Relaxed structures: As2Te3

One point defect at a time was put into As2Te3: Te-on-As antisite (next to 1 As and 5 Te); Te-on-As antisite (next to 6 Te); Te vacancy (site 2 of 3). The perfect cell has 30 atoms. Its lattice was held, and the atoms relaxed.

A neutral Te-on-As antisite (next to 1 As and 5 Te) in As2Te3 (C2/m), 30-atom cell, relaxed in PBE+D3(BJ) (VASP):
30
Lattice="7.0312 -6.0524 -0.1262 -7.0312 -6.0524 0.1262 0.8874 0 -9.6785" pbc="T T T"
Te -0.848 -10.089 -9.28
Te -0.848 -2.015 -9.28
Te -0.812 -6.052 -9.237
As 3.589 -8.087 -8.376
As 3.589 -4.018 -8.376
As -3.39 -6.052 -8.222
Te 0.914 -8.206 -7.079
Te 0.914 -3.899 -7.079
Te -6.047 -6.052 -6.853
Te 4.759 -6.052 -6.452
Te -2.502 -8.072 -6.294
Te -2.502 -4.032 -6.294
As 2.052 -10.111 -5.39
Te 2.053 -6.052 -5.362
As 2.052 -1.994 -5.39
As -1.198 -10.087 -4.293
As -1.23 -6.052 -4.278
As -1.198 -2.017 -4.293
Te 3.377 -8.116 -3.321
Te 3.377 -3.989 -3.321
Te -3.697 -6.052 -3.213
Te 6.888 -6.052 -2.841
Te -0.117 -8.05 -2.706
Te -0.117 -4.055 -2.706
As 4.311 -6.052 -1.467
As -2.658 -8.051 -1.306
As -2.658 -4.053 -1.306
Te 1.767 -10.088 -0.381
Te 1.724 -6.052 -0.4
Te 1.767 -2.017 -0.381

A neutral Te-on-As antisite (next to 6 Te) in As2Te3 (C2/m), 30-atom cell, relaxed in PBE+D3(BJ) (VASP):
30
Lattice="7.0312 -6.0524 -0.1262 -7.0312 -6.0524 0.1262 0.8874 0 -9.6785" pbc="T T T"
Te -0.846 -10.089 -9.256
Te -0.717 -6.052 -9.35
Te -0.846 -2.016 -9.256
As 3.576 -8.03 -8.371
As 3.576 -4.075 -8.371
Te -3.46 -6.052 -8.296
Te 0.993 -8.078 -6.938
Te 0.993 -4.026 -6.938
Te -6.095 -6.052 -6.698
Te 4.508 -6.052 -6.433
Te -2.451 -8.137 -6.251
Te -2.451 -3.968 -6.251
As 2.025 -6.052 -5.405
As 2.096 -10.066 -5.331
As 2.096 -2.039 -5.331
As -1.269 -6.052 -4.363
As -1.184 -10.105 -4.279
As -1.184 -2 -4.279
Te 3.39 -8.051 -3.328
Te 3.39 -4.054 -3.328
Te -3.688 -6.052 -3.22
Te -0.144 -8.055 -2.752
Te 6.936 -6.052 -2.802
Te -0.144 -4.049 -2.752
As -2.66 -8.111 -1.36
As 4.413 -6.052 -1.431
As -2.66 -3.994 -1.36
Te 1.683 -9.946 -0.522
Te 1.683 -2.158 -0.522
Te 1.752 -6.052 -0.405
